Relaxed structures: SrGa2O4

One point defect at a time was put into SrGa2O4: O vacancy; Sr vacancy; Sr interstitial. The perfect cell has 28 atoms. Its lattice was held, and the atoms relaxed.

SrGa2O4 (I-42d), relaxed in r2SCAN:
{"group": "I-42d", "cell": {"a": 7.731, "c": 6.269}, "sites": [["Ga", "8d", 0.0698, 0.25, 0.625], ["O", "16e", 0.0533, 0.7077, 0.8785], ["Sr", "4a", 0, 0, 0]]}

SrGa2O4 (I-42d), relaxed in PBEsol:
{"group": "I-42d", "cell": {"a": 7.699, "c": 6.272}, "sites": [["Ga", "8d", 0.0688, 0.25, 0.625], ["O", "16e", 0.0517, 0.7074, 0.8813], ["Sr", "4a", 0, 0, 0]]}

SrGa2O4 (I-42d), relaxed in r2SCAN+D3(BJ):
{"group": "I-42d", "cell": {"a": 7.708, "c": 6.237}, "sites": [["Ga", "8d", 0.0694, 0.25, 0.625], ["O", "16e", 0.0528, 0.7069, 0.8799], ["Sr", "4a", 0, 0, 0]]}

A neutral O vacancy in SrGa2O4 (I-42d), 28-atom cell, relaxed in r2SCAN:
27
Lattice="0 0 6.2692 -7.7305 0 0 0 -7.7305 0" pbc="T T T"
Sr -0.009 -7.695 0.033
Ga -4.577 -2.146 0.72
O -2.281 -7.301 0.76
Ga -3.302 -5.757 0.797
O -2.201 -4.267 0.823
O -5.487 -0.478 0.754
Sr -7.702 -3.874 1.597
Ga -5.761 -7.215 2.331
O -7.298 -6.143 2.312
O -4.307 -6.06 2.347
O -3.516 -1.669 2.288
O -0.455 -1.613 2.329
Ga -2.015 -0.581 2.331
Sr -3.79 -3.854 3.239
O -6.134 -3.437 3.804
O -1.649 -7.314 3.909
Ga -0.511 -5.83 3.91
O -1.539 -4.277 3.914
Ga -7.191 -1.903 3.9
O -6.112 -0.397 3.934
Sr -3.882 -7.723 4.811
O -3.43 -2.298 5.437
O -7.273 -5.452 5.493
O -4.289 -5.394 5.504
Ga -5.805 -4.264 5.511
Ga -1.877 -3.311 5.503
O -0.363 -2.241 5.52

A neutral O vacancy in SrGa2O4 (I-42d), 28-atom cell, relaxed in PBEsol:
27
Lattice="0 0 6.2718 -7.6995 0 0 0 -7.6995 0" pbc="T T T"
Sr -0.011 -7.664 0.036
O -2.275 -7.281 0.745
Ga -4.557 -2.145 0.721
O -5.466 -0.47 0.737
Ga -3.294 -5.73 0.798
O -2.191 -4.234 0.843
Sr -7.668 -3.86 1.599
Ga -5.734 -7.195 2.33
O -7.279 -6.122 2.295
O -3.521 -1.661 2.307
O -0.444 -1.606 2.313
Ga -2.012 -0.574 2.333
O -4.281 -6.029 2.363
Sr -3.773 -3.837 3.247
O -6.111 -3.434 3.783
O -1.645 -7.299 3.928
Ga -0.502 -5.812 3.911
O -1.527 -4.249 3.898
Ga -7.167 -1.894 3.899
O -6.087 -0.382 3.953
Sr -3.868 -7.693 4.821
O -3.423 -2.292 5.423
O -7.257 -5.431 5.513
O -4.264 -5.37 5.493
Ga -5.787 -4.235 5.511
Ga -1.863 -3.305 5.506
O -0.34 -2.237 5.541

A neutral O vacancy in SrGa2O4 (I-42d), 28-atom cell, relaxed in r2SCAN+D3(BJ):
27
Lattice="0 0 6.2371 -7.7081 0 0 0 -7.7081 0" pbc="T T T"
Sr -0.011 -7.671 0.028
O -2.277 -7.284 0.749
Ga -4.57 -2.145 0.715
O -5.471 -0.477 0.741
Ga -3.293 -5.743 0.792
O -2.201 -4.25 0.833
Sr -7.673 -3.863 1.583
Ga -5.746 -7.199 2.318
O -7.28 -6.129 2.292
O -4.293 -6.049 2.341
O -3.517 -1.657 2.284
O -0.453 -1.607 2.311
Ga -2.011 -0.579 2.32
Sr -3.774 -3.846 3.217
O -6.115 -3.429 3.776
O -1.638 -7.296 3.898
Ga -0.504 -5.811 3.892
O -1.528 -4.26 3.89
Ga -7.174 -1.9 3.881
O -6.103 -0.391 3.924
Sr -3.873 -7.702 4.782
O -3.423 -2.293 5.404
O -7.25 -5.426 5.476
O -4.271 -5.374 5.468
Ga -5.781 -4.242 5.486
Ga -1.873 -3.302 5.479
O -0.356 -2.241 5.503

A neutral Sr vacancy in SrGa2O4 (I-42d), 28-atom cell, spin-polarized, relaxed in r2SCAN:
{"group": "P-4", "cell": {"a": 7.731, "c": 6.269}, "sites": [["Ga", "4h", 0.0642, 0.2386, 0.6648], ["Ga", "4h", 0.2523, 0.5732, 0.8888], ["O", "4h", 0.055, 0.7073, 0.9116], ["O", "4h", 0.0706, 0.7796, 0.415], ["O", "4h", 0.2034, 0.4398, 0.646], ["O", "4h", 0.297, 0.4516, 0.1417], ["Sr", "1d", 0.5, 0.5, 0.5], ["Sr", "2g", 0, 0.5, 0.27]]}

A neutral Sr vacancy in SrGa2O4 (I-42d), 28-atom cell, spin-polarized, relaxed in PBEsol:
{"group": "P-4", "cell": {"a": 7.699, "c": 6.272}, "sites": [["Ga", "4h", 0.0638, 0.2388, 0.6653], ["Ga", "4h", 0.2516, 0.5719, 0.8881], ["O", "4h", 0.0529, 0.7064, 0.9147], ["O", "4h", 0.068, 0.7796, 0.4121], ["O", "4h", 0.2044, 0.4406, 0.6423], ["O", "4h", 0.297, 0.4522, 0.1437], ["Sr", "1d", 0.5, 0.5, 0.5], ["Sr", "2g", 0, 0.5, 0.2696]]}

A neutral Sr vacancy in SrGa2O4 (I-42d), 28-atom cell, spin-polarized, relaxed in r2SCAN+D3(BJ):
{"group": "P-4", "cell": {"a": 7.708, "c": 6.237}, "sites": [["Ga", "4h", 0.0638, 0.2381, 0.6677], ["Ga", "4h", 0.2521, 0.5741, 0.8896], ["O", "4h", 0.0555, 0.7094, 0.9155], ["O", "4h", 0.0707, 0.7801, 0.416], ["O", "4h", 0.2023, 0.4402, 0.6464], ["O", "4h", 0.2974, 0.4524, 0.1435], ["Sr", "1d", 0.5, 0.5, 0.5], ["Sr", "2g", 0, 0.5, 0.272]]}

A neutral Sr interstitial in SrGa2O4 (I-42d), 28-atom cell, relaxed in r2SCAN:
29
Lattice="0 0 6.2692 -7.7305 0 0 0 -7.7305 0" pbc="T T T"
O -5.422 -0.271 0.627
O -2.175 -7.251 0.661
O -5.539 -3.44 0.755
Ga -4.469 -1.883 0.777
Ga -3.339 -5.866 0.875
O -2.446 -4.276 1.227
Sr -0.005 -3.809 1.518
O -0.146 -1.193 1.997
Ga -1.144 -7.36 2.156
Ga -5.905 -6.994 2.157
O -7.549 -6.089 2.28
O -4.312 -6.148 2.385
O -3.731 -1.694 2.431
Sr -4.23 -3.972 3.231
Ga -6.289 -1.755 3.285
Sr -1.697 -2.101 3.539
O -6.087 -7.725 3.858
O -6.481 -4.497 3.919
O -1.442 -7.277 3.976
Ga -0.352 -5.542 4.208
O -1.892 -4.462 4.163
Sr -3.811 -7.572 4.572
O -3.543 -2.25 5.44
O -4.21 -5.43 5.574
Ga -5.891 -4.662 5.654
Ga -2.246 -3.571 5.822
O -0.713 -2.604 5.754
Sr -7.621 -0.414 5.874
O -7.437 -5.653 5.984

A neutral Sr interstitial in SrGa2O4 (I-42d), 28-atom cell, relaxed in PBEsol:
29
Lattice="0 0 6.2718 -7.6995 0 0 0 -7.6995 0" pbc="T T T"
O -2.169 -7.242 0.642
O -5.394 -0.255 0.609
O -5.507 -3.435 0.793
Ga -4.44 -1.867 0.791
Ga -3.338 -5.857 0.873
O -2.44 -4.26 1.233
Sr -0.016 -3.784 1.497
O -0.142 -1.199 1.986
Ga -1.153 -7.336 2.158
Ga -5.894 -6.994 2.169
O -7.526 -6.049 2.283
O -4.291 -6.145 2.403
O -3.717 -1.68 2.461
Sr -4.196 -3.973 3.215
Ga -6.23 -1.785 3.298
Sr -1.673 -2.08 3.557
O -6.079 -7.698 3.888
O -6.451 -4.433 3.915
O -1.448 -7.258 3.984
O -1.891 -4.435 4.137
Ga -0.345 -5.512 4.203
Sr -3.807 -7.544 4.575
O -3.543 -2.233 5.433
O -4.17 -5.39 5.553
Ga -5.858 -4.621 5.655
O -0.708 -2.593 5.748
Ga -2.254 -3.57 5.814
Sr -7.595 -0.405 5.879
O -7.406 -5.621 5.988

A neutral Sr interstitial in SrGa2O4 (I-42d), 28-atom cell, relaxed in r2SCAN+D3(BJ):
29
Lattice="0 0 6.2371 -7.7081 0 0 0 -7.7081 0" pbc="T T T"
O -2.176 -7.239 0.645
O -5.399 -0.258 0.611
O -5.519 -3.423 0.758
Ga -4.451 -1.867 0.77
Ga -3.333 -5.851 0.871
O -2.438 -4.264 1.234
Sr -0.002 -3.797 1.522
O -0.136 -1.193 1.986
Ga -1.151 -7.348 2.141
Ga -5.895 -6.97 2.142
O -7.54 -6.074 2.265
O -4.301 -6.131 2.379
O -3.719 -1.67 2.424
Sr -4.216 -3.955 3.214
Ga -6.26 -1.746 3.283
Sr -1.688 -2.104 3.521
O -6.078 -7.689 3.844
O -6.467 -4.48 3.889
O -1.44 -7.268 3.959
O -1.889 -4.461 4.139
Ga -0.351 -5.537 4.184
Sr -3.801 -7.548 4.547
O -3.527 -2.245 5.407
O -4.194 -5.399 5.539
Ga -5.877 -4.638 5.622
O -0.703 -2.61 5.725
Ga -2.239 -3.572 5.793
Sr -7.6 -0.42 5.842
O -7.413 -5.638 5.957
